Relaxed structures: GdLi

Films of GdLi with (110) faces were cut to different thicknesses. Each has the bulk's composition, and bare surfaces. The in-plane lattice was held at the bulk's, and all atoms relaxed.

GdLi (Pm-3m), spin-polarized, relaxed in PBEsol (VASP):
{"group": "Pm-3m", "cell": {"a": 3.686}, "sites": [["Gd", "1a", 0, 0, 0], ["Li", "1b", 0.5, 0.5, 0.5]]}

GdLi (Pm-3m), spin-polarized, relaxed in r2SCAN+D4 (VASP):
{"group": "Pm-3m", "cell": {"a": 3.753}, "sites": [["Gd", "1a", 0, 0, 0], ["Li", "1b", 0.5, 0.5, 0.5]]}

The (110) surface of GdLi (Pm-3m), 5.2 Å film, spin-polarized, relaxed in PBEsol (VASP):
4
Lattice="3.685 0 0 0 5.2114 0 0 0 15.6061" pbc="T T F"
Li 1.843 0 5.909
Gd 0 2.606 6.953
Gd 0 0 8.653
Li 1.843 2.606 9.697

The (110) surface of GdLi (Pm-3m), 5.2 Å film, spin-polarized, relaxed in r2SCAN+D4 (VASP):
4
Lattice="3.7533 0 0 0 5.308 0 0 0 15.6061" pbc="T T F"
Li 1.877 0 5.746
Gd 0 2.654 6.821
Gd 0 0 8.785
Li 1.877 2.654 9.86
